Computed properties of Ta3NbV2N6 (P321)

This crystal was built from TaNbN2 (P321; itself made from TaN by substitution) by replacing 66.7% of the Nb by V in an ordered pattern.

The geometry is from PBEsol (VASP, 520 eV cutoff) under symmetry constraints. Values from the machine-learned potential PET-OMAD-S follow a separate relaxation.

Computing times, on virtual CPUs of a shared server
Method | k-points | One run
PBEsol (VASP) | 7×7×6 | 4 min on 2 CPUs
PET-OMAD-S | n/a | under 1 s on 1 CPU
One run is the wall time to compute the 12-atom cell from scratch, at fixed geometry with those k-points, plus any analysis of its bands, orbitals and charges, which differs between methods.

The density of states is a broadened average over interpolated bands, and can be 20% or more from the value at the Fermi level itself. The orbitals' densities at the program's own Fermi level add up to more than the PBEsol density of states. Two such values in three are over 10% too low, and some by half.

data_Ta3NbV2N6
_symmetry_space_group_name_H-M 'P321'
_symmetry_Int_Tables_number 150
_cell_length_a 5.102
_cell_length_b 5.102
_cell_length_c 5.614
_cell_angle_alpha 90
_cell_angle_beta 90
_cell_angle_gamma 120
loop_
_atom_site_label
_atom_site_fract_x
_atom_site_fract_y
_atom_site_fract_z
N1 0 0.3972 0
N2 0 0.3954 0.5
Nb1 0 0 0
V1 0.3333 0.6667 0.2488
Ta1 0.6667 0.3333 0.2492
Ta2 0 0 0.5

At 0 K, PET-OMAD-S finds no imaginary vibration in a supercell of 48 atoms. Its PBEsol energy of mixing from TaNbN2 and TaVN2 in the P321 structure is +19 meV/atom.

Property | Method and value
Formation energy (eV/atom) | PBEsol gives −1.283, PET-OMAD-S gives −1.238
Volume per atom (Å³) | PBEsol gives 10.55, PET-OMAD-S gives 10.56
Bulk modulus (GPa) | PET-OMAD-S gives 294
Density of states within 0.4 eV of E_F (states/eV per atom) | PBEsol gives 0.21

It has no band gap in PBEsol.